Relaxed structures: NiO

Biaxial strain was applied to NiO in the (001) plane. Positive strain is tensile. The atoms and the rest of the lattice relaxed, so that the only stress is the imposed one.

NiO (Fm-3m), spin-polarized, not the ground state, relaxed in rev-vdW-DF2 (VASP):
{"group": "Fm-3m", "cell": {"a": 4.152}, "sites": [["Ni", "4a", 0, 0, 0], ["O", "4b", 0, 0, 0.5]]}

NiO (Fm-3m), -1.5% biaxial strain in the (001) plane, spin-polarized, not the ground state, relaxed in rev-vdW-DF2 (VASP):
{"group": "Fmmm", "cell": {"a": 4.089, "b": 4.091, "c": 4.22}, "sites": [["Ni", "4b", 0, 0, 0.5], ["O", "4a", 0, 0, 0]]}

NiO (Fm-3m), -1.5% biaxial strain in the (001) plane, spin-polarized, not the ground state, relaxed in LDA (CP2K) (doubtful):
{"group": "I4/mmm", "cell": {"a": 2.816, "c": 4.114}, "sites": [["Ni", "2a", 0, 0, 0], ["O", "2b", 0, 0, 0.5]]}

NiO (Fm-3m), -0.75% biaxial strain in the (001) plane, spin-polarized, not the ground state, relaxed in rev-vdW-DF2 (VASP):
{"group": "Fmmm", "cell": {"a": 4.121, "b": 4.122, "c": 4.173}, "sites": [["Ni", "4b", 0, 0, 0.5], ["O", "4a", 0, 0, 0]]}

NiO (Fm-3m), -0.75% biaxial strain in the (001) plane, spin-polarized, not the ground state, relaxed in LDA (CP2K) (doubtful):
{"group": "I4/mmm", "cell": {"a": 2.837, "c": 4.077}, "sites": [["Ni", "2a", 0, 0, 0], ["O", "2b", 0, 0, 0.5]]}

NiO (Fm-3m), +0.75% biaxial strain in the (001) plane, spin-polarized, not the ground state, relaxed in rev-vdW-DF2 (VASP):
{"group": "I4/mmm", "cell": {"a": 2.958, "c": 4.124}, "sites": [["Ni", "2b", 0, 0, 0.5], ["O", "2a", 0, 0, 0]]}

NiO (Fm-3m), +0.75% biaxial strain in the (001) plane, spin-polarized, not the ground state, relaxed in LDA (CP2K) (doubtful):
{"group": "I4/mmm", "cell": {"a": 2.88, "c": 4.012}, "sites": [["Ni", "2a", 0, 0, 0], ["O", "2b", 0, 0, 0.5]]}

NiO (Fm-3m), +1.5% biaxial strain in the (001) plane, spin-polarized, not the ground state, relaxed in rev-vdW-DF2 (VASP):
{"group": "I4/mmm", "cell": {"a": 2.98, "c": 4.094}, "sites": [["Ni", "2a", 0, 0, 0], ["O", "2b", 0, 0, 0.5]]}

NiO (Fm-3m), +1.5% biaxial strain in the (001) plane, spin-polarized, not the ground state, relaxed in LDA (CP2K) (doubtful):
{"group": "I4/mmm", "cell": {"a": 2.902, "c": 3.986}, "sites": [["Ni", "2a", 0, 0, 0], ["O", "2b", 0, 0, 0.5]]}

NiO (Fm-3m), +1.5% biaxial strain in the (001) plane, other dimensions held, spin-polarized, not the ground state, relaxed in rev-vdW-DF2 (VASP):
{"group": "I4/mmm", "cell": {"a": 2.98, "c": 4.153}, "sites": [["Ni", "2a", 0, 0, 0], ["O", "2b", 0, 0, 0.5]]}

NiO (Fm-3m), +1.5% biaxial strain in the (001) plane, other dimensions held, spin-polarized, not the ground state, relaxed in LDA (CP2K) (doubtful):
{"group": "I4/mmm", "cell": {"a": 2.902, "c": 4.043}, "sites": [["Ni", "2a", 0, 0, 0], ["O", "2b", 0, 0, 0.5]]}
